Relaxed structures: Cr3Mo3Si2

A uniaxial stress strained Cr3Mo3Si2 along [1-100]. Positive strain is tensile. Indices refer to the conventional cell of the ordered crystal (R-3). On the cubic axes of the simpler crystal in which Mo and Cr aren't told apart, [1-100] is of the type <211>. The atoms and the rest of the lattice relaxed, so that the only stress is the imposed one.

Cr3Mo3Si2 (R-3), relaxed in r2SCAN (VASP):
{"group": "R-3", "cell": {"a": 6.66, "c": 16.236}, "sites": [["Cr", "18f", 0.0086, 0.755, 0.3724], ["Mo", "18f", 0.0046, 0.2547, 0.1226], ["Si", "3a", 0, 0, 0], ["Si", "3b", 0, 0, 0.5], ["Si", "6c", 0, 0, 0.2556]]}

Cr3Mo3Si2 (R-3), relaxed in PBEsol (VASP):
{"group": "R-3", "cell": {"a": 6.632, "c": 16.177}, "sites": [["Cr", "18f", 0.0066, 0.7541, 0.3728], ["Mo", "18f", 0.0047, 0.2547, 0.1226], ["Si", "3a", 0, 0, 0], ["Si", "3b", 0, 0, 0.5], ["Si", "6c", 0, 0, 0.2556]]}

Cr3Mo3Si2 (R-3), -1% uniaxial strain along [1-100], relaxed in r2SCAN (VASP):
{"group": "P-1", "cell": {"a": 6.614, "b": 6.614, "c": 6.626, "alpha": 60.34, "beta": 60.34, "gamma": 60.62}, "sites": [["Cr", "2i", 0.1188, 0.6174, 0.8833], ["Cr", "2i", 0.3808, 0.1187, 0.883], ["Cr", "2i", 0.3829, 0.6191, 0.1172], ["Mo", "2i", 0.1271, 0.3726, 0.6324], ["Mo", "2i", 0.1323, 0.8729, 0.3677], ["Mo", "2i", 0.3727, 0.8678, 0.6327], ["Si", "1a", 0, 0, 0], ["Si", "1h", 0.5, 0.5, 0.5], ["Si", "2i", 0.2553, 0.2563, 0.2329]]}

Cr3Mo3Si2 (R-3), -1% uniaxial strain along [1-100], relaxed in PBEsol (VASP):
{"group": "P-1", "cell": {"a": 6.586, "b": 6.587, "c": 6.601, "alpha": 60.36, "beta": 60.36, "gamma": 60.62}, "sites": [["Cr", "2i", 0.1203, 0.6187, 0.882], ["Cr", "2i", 0.3793, 0.1202, 0.8817], ["Cr", "2i", 0.3815, 0.6207, 0.1185], ["Mo", "2i", 0.1272, 0.3725, 0.6322], ["Mo", "2i", 0.1322, 0.8727, 0.3679], ["Mo", "2i", 0.3726, 0.8679, 0.6325], ["Si", "1a", 0, 0, 0], ["Si", "1h", 0.5, 0.5, 0.5], ["Si", "2i", 0.2554, 0.2563, 0.2328]]}

Cr3Mo3Si2 (R-3), +1% uniaxial strain along [1-100], relaxed in r2SCAN (VASP):
{"group": "P-1", "cell": {"a": 6.624, "b": 6.624, "c": 6.652, "alpha": 60.68, "beta": 60.68, "gamma": 60.2}, "sites": [["Cr", "2i", 0.1191, 0.3811, 0.6171], ["Cr", "2i", 0.381, 0.6175, 0.1185], ["Cr", "2i", 0.3827, 0.8811, 0.6187], ["Mo", "2i", 0.1271, 0.868, 0.3725], ["Mo", "2i", 0.1322, 0.6273, 0.8725], ["Mo", "2i", 0.3728, 0.1272, 0.8678], ["Si", "1a", 0, 0, 0], ["Si", "1h", 0.5, 0.5, 0.5], ["Si", "2i", 0.255, 0.2559, 0.2558]]}

Cr3Mo3Si2 (R-3), +1% uniaxial strain along [1-100], relaxed in PBEsol (VASP):
{"group": "P-1", "cell": {"a": 6.598, "b": 6.599, "c": 6.627, "alpha": 60.65, "beta": 60.66, "gamma": 60.18}, "sites": [["Cr", "2i", 0.1205, 0.3795, 0.6185], ["Cr", "2i", 0.3795, 0.6188, 0.12], ["Cr", "2i", 0.3814, 0.8796, 0.6202], ["Mo", "2i", 0.1273, 0.8681, 0.3724], ["Mo", "2i", 0.132, 0.6274, 0.8723], ["Mo", "2i", 0.3727, 0.1273, 0.8679], ["Si", "1a", 0, 0, 0], ["Si", "1h", 0.5, 0.5, 0.5], ["Si", "2i", 0.255, 0.2559, 0.2558]]}

Cr3Mo3Si2 (R-3), +2% uniaxial strain along [1-100], relaxed in r2SCAN (VASP):
{"group": "P-1", "cell": {"a": 6.61, "b": 6.611, "c": 6.665, "alpha": 61.14, "beta": 61.15, "gamma": 60.19}, "sites": [["Cr", "2i", 0.1194, 0.3813, 0.6168], ["Cr", "2i", 0.3811, 0.6176, 0.1181], ["Cr", "2i", 0.3828, 0.881, 0.6183], ["Mo", "2i", 0.1271, 0.8682, 0.3723], ["Mo", "2i", 0.1322, 0.6273, 0.8722], ["Mo", "2i", 0.3729, 0.1272, 0.8677], ["Si", "1a", 0, 0, 0], ["Si", "1h", 0.5, 0.5, 0.5], ["Si", "2i", 0.2544, 0.2561, 0.2559]]}

Cr3Mo3Si2 (R-3), +2% uniaxial strain along [1-100], relaxed in PBEsol (VASP):
{"group": "P-1", "cell": {"a": 6.584, "b": 6.585, "c": 6.64, "alpha": 61.12, "beta": 61.12, "gamma": 60.17}, "sites": [["Cr", "2i", 0.1207, 0.3797, 0.6183], ["Cr", "2i", 0.3795, 0.6189, 0.1197], ["Cr", "2i", 0.3815, 0.8796, 0.6198], ["Mo", "2i", 0.1273, 0.8683, 0.3722], ["Mo", "2i", 0.1321, 0.6273, 0.872], ["Mo", "2i", 0.3728, 0.1274, 0.8678], ["Si", "1a", 0, 0, 0], ["Si", "1h", 0.5, 0.5, 0.5], ["Si", "2i", 0.2544, 0.2561, 0.2559]]}

Cr3Mo3Si2 (R-3), +2% uniaxial strain along [1-100], other dimensions held, relaxed in r2SCAN (VASP):
{"group": "P-1", "cell": {"a": 6.65, "b": 6.65, "c": 6.684, "alpha": 60.92, "beta": 60.92, "gamma": 60.1}, "sites": [["Cr", "2i", 0.1191, 0.3813, 0.6169], ["Cr", "2i", 0.3811, 0.6176, 0.1182], ["Cr", "2i", 0.3826, 0.8811, 0.6185], ["Mo", "2i", 0.1272, 0.8682, 0.3724], ["Mo", "2i", 0.1321, 0.6273, 0.8724], ["Mo", "2i", 0.3728, 0.1272, 0.8678], ["Si", "1a", 0, 0, 0], ["Si", "1h", 0.5, 0.5, 0.5], ["Si", "2i", 0.2547, 0.256, 0.2559]]}

Cr3Mo3Si2 (R-3), +2% uniaxial strain along [1-100], other dimensions held, relaxed in PBEsol (VASP):
{"group": "P-1", "cell": {"a": 6.625, "b": 6.625, "c": 6.658, "alpha": 60.9, "beta": 60.9, "gamma": 60.07}, "sites": [["Cr", "2i", 0.1205, 0.3797, 0.6184], ["Cr", "2i", 0.3796, 0.6189, 0.1198], ["Cr", "2i", 0.3813, 0.8797, 0.62], ["Mo", "2i", 0.1274, 0.8683, 0.3723], ["Mo", "2i", 0.1319, 0.6273, 0.8722], ["Mo", "2i", 0.3727, 0.1274, 0.8679], ["Si", "1a", 0, 0, 0], ["Si", "1h", 0.5, 0.5, 0.5], ["Si", "2i", 0.2546, 0.256, 0.2558]]}
